Monoclinic Ba2LuScAu2Te6 from first principles

Ba2LuScAu2Te6 was derived from BaScAuTe3 (Cmcm) by replacing 50% of the Sc by Lu in an ordered pattern.

The geometry is from PBEsol (our DFT code, 420 eV cutoff) under symmetry constraints. Single-point runs followed with the hybrid HSE06 (VASP). Values from the machine-learned potential SevenNet-l3i5 follow a separate relaxation.

Computing times, on virtual CPUs of a shared AMD EPYC server
Method | k-points | One run
PBEsol (our DFT code) | 6×6×2 | 88 s on 1 CPU
r2SCAN (our DFT code) | 6×6×2 | 74 s on 1 CPU
HSE06 (VASP) | 4×4×1 | not given
r2SCAN0 (our DFT code) | 5×5×2 | 91 s on 6 CPUs
SevenNet-l3i5 | n/a | under 1 s on 1 CPU
One run is the wall time to compute the 12-atom cell from scratch, at fixed geometry with those k-points, plus any analysis of its bands, orbitals and charges, which differs between methods. Semilocal runs correct the energies, forces and stresses of r2SCAN0 (our DFT code) for a coarse k-mesh, and a single run's time leaves them out.

Spin-orbit coupling is left out of the properties listed below, though the crystal holds Te.

The crystal is monoclinic (C2/m). Its primitive cell in extended XYZ format, in Å:
12
Lattice="6.4048 4.1715 0.0511 -7.6435 0.0026 -0.0511 0.0731 0.0217 11.1076" pbc="T T T"
Lu 0 0 0
Sc 0.037 0.011 5.554
Te -6.525 0.335 2.771
Te 5.359 3.861 8.337
Te 1.297 2.656 6.04
Te -2.463 1.54 5.068
Te -2.613 1.495 0.484
Te 1.448 2.7 10.624
Ba 3.068 3.181 2.874
Ba -4.234 1.014 8.234
Au -1.12 1.938 2.701
Au -0.045 2.257 8.407

Lu has 6 Te at 3.05 Å; Sc has 6 Te at 2.96 to 2.97 Å.

At 0 K, PBEsol finds it unstable, with imaginary vibration at the zone centre (down to 25i cm⁻¹).

Property | PBEsol | HSE06 | SevenNet-l3i5
Band gap (eV) | 0.25 | 0.93 | n/a
Formation energy (eV/atom) | −1.159 | n/a | −1.171
Volume per atom (Å³) | 29.53 | n/a | 31.91
Bulk modulus (GPa) | 43 | n/a | 33

r2SCAN0 typically makes a semiconductor's gap 0.7 eV too wide. The hybrid r2SCAN0 in our DFT code disagrees on the band gap, giving 1.88 eV.